Relaxed structures: Hf5C4N

In Hf5C4N, one Hf atom in 15 (site 1 of 3) was replaced by Ti, Zr or Mo. All runs used one cell of 30 atoms, in which the atoms and the lattice relaxed.

Hf5C4N (C2/m), relaxed in r2SCAN:
{"group": "C2/m", "cell": {"a": 5.653, "b": 16.346, "c": 3.269, "beta": 125.29}, "sites": [["C", "4h", 0, 0.0987, 0.5], ["C", "4h", 0, 0.3018, 0.5], ["Hf", "2a", 0, 0, 0], ["Hf", "4g", 0, 0.2, 0], ["Hf", "4g", 0, 0.3983, 0], ["N", "2d", 0, 0.5, 0.5]]}

Hf5C4N (C2/m), relaxed in PBEsol:
{"group": "C2/m", "cell": {"a": 5.616, "b": 16.234, "c": 3.247, "beta": 125.3}, "sites": [["C", "4h", 0, 0.0989, 0.5], ["C", "4h", 0, 0.3016, 0.5], ["Hf", "2a", 0, 0, 0], ["Hf", "4g", 0, 0.2, 0], ["Hf", "4g", 0, 0.3987, 0], ["N", "2d", 0, 0.5, 0.5]]}

Hf5C4N (C2/m), relaxed in r2SCAN+D3(BJ):
{"group": "C2/m", "cell": {"a": 5.636, "b": 16.297, "c": 3.259, "beta": 125.28}, "sites": [["C", "4h", 0, 0.0987, 0.5], ["C", "4h", 0, 0.3018, 0.5], ["Hf", "2a", 0, 0, 0], ["Hf", "4g", 0, 0.2, 0], ["Hf", "4g", 0, 0.3983, 0], ["N", "2d", 0, 0.5, 0.5]]}

Hf5C4N (C2/m), relaxed in HSE06:
{"group": "C2/m", "cell": {"a": 5.653, "b": 16.343, "c": 3.268, "beta": 125.28}, "sites": [["C", "4h", 0, 0.0986, 0.5], ["C", "4h", 0, 0.3018, 0.5], ["Hf", "2a", 0, 0, 0], ["Hf", "4g", 0, 0.2, 0], ["Hf", "4g", 0, 0.3982, 0], ["N", "2d", 0, 0.5, 0.5]]}

Ti substituting for Hf (site 1 of 3) in Hf5C4N (C2/m), 1 in 15, relaxed in r2SCAN:
{"group": "C2/m", "cell": {"a": 5.64, "b": 16.267, "c": 7.969, "beta": 90.06}, "sites": [["C", "4h", 0, 0.1983, 0.5], ["C", "4h", 0, 0.4014, 0.5], ["C", "8j", 0.1634, 0.0969, 0.1636], ["C", "8j", 0.1665, 0.302, 0.1664], ["Hf", "4g", 0, 0.1991, 0], ["Hf", "4g", 0, 0.3998, 0], ["Hf", "4i", 0.1687, 0.5, 0.6681], ["Hf", "8j", 0.1671, 0.101, 0.6684], ["Hf", "8j", 0.1675, 0.3003, 0.6671], ["N", "2c", 0, 0, 0.5], ["N", "4i", 0.1679, 0.5, 0.1653], ["Ti", "2a", 0, 0, 0]]}

Ti substituting for Hf (site 1 of 3) in Hf5C4N (C2/m), 1 in 15, relaxed in PBEsol:
{"group": "C2/m", "cell": {"a": 5.601, "b": 16.159, "c": 7.916, "beta": 90.04}, "sites": [["C", "4h", 0, 0.1985, 0.5], ["C", "4h", 0, 0.4013, 0.5], ["C", "8j", 0.1632, 0.0969, 0.1633], ["C", "8j", 0.1664, 0.3017, 0.1663], ["Hf", "4g", 0, 0.1992, 0], ["Hf", "4g", 0, 0.4001, 0], ["Hf", "4i", 0.1684, 0.5, 0.6681], ["Hf", "8j", 0.167, 0.1006, 0.6684], ["Hf", "8j", 0.1676, 0.3002, 0.6672], ["N", "2c", 0, 0, 0.5], ["N", "4i", 0.1689, 0.5, 0.1649], ["Ti", "2a", 0, 0, 0]]}

Ti substituting for Hf (site 1 of 3) in Hf5C4N (C2/m), 1 in 15, relaxed in r2SCAN+D3(BJ):
{"group": "C2/m", "cell": {"a": 5.623, "b": 16.218, "c": 7.944, "beta": 90.05}, "sites": [["C", "4h", 0, 0.1983, 0.5], ["C", "4h", 0, 0.4014, 0.5], ["C", "8j", 0.1633, 0.0969, 0.1635], ["C", "8j", 0.1664, 0.3019, 0.1664], ["Hf", "4g", 0, 0.1991, 0], ["Hf", "4g", 0, 0.3998, 0], ["Hf", "4i", 0.1686, 0.5, 0.6681], ["Hf", "8j", 0.1671, 0.1009, 0.6684], ["Hf", "8j", 0.1675, 0.3003, 0.6671], ["N", "2c", 0, 0, 0.5], ["N", "4i", 0.1682, 0.5, 0.1652], ["Ti", "2a", 0, 0, 0]]}

Ti substituting for Hf (site 1 of 3) in Hf5C4N (C2/m), 1 in 15, relaxed in HSE06:
{"group": "C2/m", "cell": {"a": 5.639, "b": 16.258, "c": 7.965, "beta": 90.09}, "sites": [["C", "4h", 0, 0.1983, 0.5], ["C", "4h", 0, 0.4014, 0.5], ["C", "8j", 0.1628, 0.0964, 0.1629], ["C", "8j", 0.1662, 0.3019, 0.1665], ["Hf", "4g", 0, 0.199, 0], ["Hf", "4g", 0, 0.3997, 0], ["Hf", "4i", 0.169, 0.5, 0.668], ["Hf", "8j", 0.1673, 0.101, 0.6684], ["Hf", "8j", 0.1675, 0.3003, 0.6671], ["N", "2c", 0, 0, 0.5], ["N", "4i", 0.1692, 0.5, 0.1647], ["Ti", "2a", 0, 0, 0]]}

Zr substituting for Hf (site 1 of 3) in Hf5C4N (C2/m), 1 in 15, relaxed in r2SCAN:
{"group": "C2/m", "cell": {"a": 5.662, "b": 16.362, "c": 8.007, "beta": 90.12}, "sites": [["C", "4h", 0, 0.1982, 0.5], ["C", "4h", 0, 0.4012, 0.5], ["C", "8j", 0.1669, 0.3018, 0.8333], ["C", "8j", 0.1676, 0.0994, 0.8322], ["Hf", "4g", 0, 0.2001, 0], ["Hf", "4g", 0, 0.3981, 0], ["Hf", "4i", 0.1662, 0.5, 0.3334], ["Hf", "8j", 0.1665, 0.2999, 0.3336], ["Hf", "8j", 0.1667, 0.1018, 0.3334], ["N", "2c", 0, 0, 0.5], ["N", "4i", 0.1639, 0.5, 0.8319], ["Zr", "2a", 0, 0, 0]]}

Zr substituting for Hf (site 1 of 3) in Hf5C4N (C2/m), 1 in 15, relaxed in PBEsol:
{"group": "C2/m", "cell": {"a": 5.623, "b": 16.248, "c": 7.954, "beta": 90.12}, "sites": [["C", "4h", 0, 0.1984, 0.5], ["C", "4h", 0, 0.4011, 0.5], ["C", "8j", 0.1669, 0.3016, 0.8333], ["C", "8j", 0.1675, 0.0995, 0.8323], ["Hf", "4g", 0, 0.2001, 0], ["Hf", "4g", 0, 0.3986, 0], ["Hf", "4i", 0.1664, 0.5, 0.3334], ["Hf", "8j", 0.1665, 0.2999, 0.3336], ["Hf", "8j", 0.1667, 0.1013, 0.3334], ["N", "2c", 0, 0, 0.5], ["N", "4i", 0.1643, 0.5, 0.8321], ["Zr", "2a", 0, 0, 0]]}

Zr substituting for Hf (site 1 of 3) in Hf5C4N (C2/m), 1 in 15, relaxed in r2SCAN+D3(BJ):
{"group": "C2/m", "cell": {"a": 5.645, "b": 16.312, "c": 7.983, "beta": 90.12}, "sites": [["C", "4h", 0, 0.1982, 0.5], ["C", "4h", 0, 0.4012, 0.5], ["C", "8j", 0.1669, 0.3018, 0.8333], ["C", "8j", 0.1676, 0.0994, 0.8322], ["Hf", "4g", 0, 0.2001, 0], ["Hf", "4g", 0, 0.3982, 0], ["Hf", "4i", 0.1662, 0.5, 0.3334], ["Hf", "8j", 0.1665, 0.2999, 0.3336], ["Hf", "8j", 0.1667, 0.1017, 0.3334], ["N", "2c", 0, 0, 0.5], ["N", "4i", 0.164, 0.5, 0.8319], ["Zr", "2a", 0, 0, 0]]}

Zr substituting for Hf (site 1 of 3) in Hf5C4N (C2/m), 1 in 15, relaxed in HSE06:
{"group": "C2/m", "cell": {"a": 5.66, "b": 16.353, "c": 8.004, "beta": 90.11}, "sites": [["C", "4h", 0, 0.1982, 0.5], ["C", "4h", 0, 0.4013, 0.5], ["C", "8j", 0.1669, 0.3018, 0.8333], ["C", "8j", 0.1673, 0.0991, 0.8326], ["Hf", "4g", 0, 0.2, 0], ["Hf", "4g", 0, 0.3982, 0], ["Hf", "4i", 0.1664, 0.5, 0.3334], ["Hf", "8j", 0.1665, 0.3, 0.3335], ["Hf", "8j", 0.1667, 0.1018, 0.3334], ["N", "2c", 0, 0, 0.5], ["N", "4i", 0.1647, 0.5, 0.8323], ["Zr", "2a", 0, 0, 0]]}

Mo substituting for Hf (site 1 of 3) in Hf5C4N (C2/m), 1 in 15, relaxed in r2SCAN:
{"group": "C2/m", "cell": {"a": 5.647, "b": 16.251, "c": 7.965, "beta": 90.16}, "sites": [["C", "4h", 0, 0.1984, 0.5], ["C", "4h", 0, 0.4011, 0.5], ["C", "8j", 0.1648, 0.0984, 0.1655], ["C", "8j", 0.1684, 0.3024, 0.1656], ["Hf", "4g", 0, 0.1989, 0], ["Hf", "4g", 0, 0.4001, 0], ["Hf", "4i", 0.1656, 0.5, 0.6694], ["Hf", "8j", 0.166, 0.1008, 0.6701], ["Hf", "8j", 0.1696, 0.3009, 0.6673], ["Mo", "2a", 0, 0, 0], ["N", "2c", 0, 0, 0.5], ["N", "4i", 0.1599, 0.5, 0.1685]]}

Mo substituting for Hf (site 1 of 3) in Hf5C4N (C2/m), 1 in 15, relaxed in PBEsol:
{"group": "C2/m", "cell": {"a": 5.605, "b": 16.145, "c": 7.91, "beta": 90.11}, "sites": [["C", "4h", 0, 0.1986, 0.5], ["C", "4h", 0, 0.4011, 0.5], ["C", "8j", 0.1641, 0.0979, 0.1645], ["C", "8j", 0.168, 0.3022, 0.1656], ["Hf", "4g", 0, 0.1991, 0], ["Hf", "4g", 0, 0.4002, 0], ["Hf", "4i", 0.1654, 0.5, 0.6693], ["Hf", "8j", 0.1662, 0.1006, 0.6694], ["Hf", "8j", 0.1694, 0.3007, 0.6674], ["Mo", "2a", 0, 0, 0], ["N", "2c", 0, 0, 0.5], ["N", "4i", 0.1632, 0.5, 0.1671]]}

Mo substituting for Hf (site 1 of 3) in Hf5C4N (C2/m), 1 in 15, relaxed in r2SCAN+D3(BJ):
{"group": "C2/m", "cell": {"a": 5.63, "b": 16.202, "c": 7.94, "beta": 90.15}, "sites": [["C", "4h", 0, 0.1984, 0.5], ["C", "4h", 0, 0.4011, 0.5], ["C", "8j", 0.1648, 0.0984, 0.1654], ["C", "8j", 0.1684, 0.3024, 0.1656], ["Hf", "4g", 0, 0.1989, 0], ["Hf", "4g", 0, 0.4001, 0], ["Hf", "4i", 0.1654, 0.5, 0.6694], ["Hf", "8j", 0.166, 0.1007, 0.67], ["Hf", "8j", 0.1696, 0.3008, 0.6673], ["Mo", "2a", 0, 0, 0], ["N", "2c", 0, 0, 0.5], ["N", "4i", 0.1601, 0.5, 0.1685]]}

Mo substituting for Hf (site 1 of 3) in Hf5C4N (C2/m), 1 in 15, relaxed in HSE06:
{"group": "C2/m", "cell": {"a": 5.646, "b": 16.235, "c": 7.959, "beta": 90.19}, "sites": [["C", "4h", 0, 0.1984, 0.5], ["C", "4h", 0, 0.4011, 0.5], ["C", "8j", 0.1645, 0.0983, 0.1653], ["C", "8j", 0.1687, 0.3024, 0.1656], ["Hf", "4g", 0, 0.1988, 0], ["Hf", "4g", 0, 0.4004, 0], ["Hf", "4i", 0.165, 0.5, 0.6696], ["Hf", "8j", 0.1657, 0.1006, 0.6707], ["Hf", "8j", 0.1699, 0.301, 0.6673], ["Mo", "2a", 0, 0, 0], ["N", "2c", 0, 0, 0.5], ["N", "4i", 0.1593, 0.5, 0.1688]]}
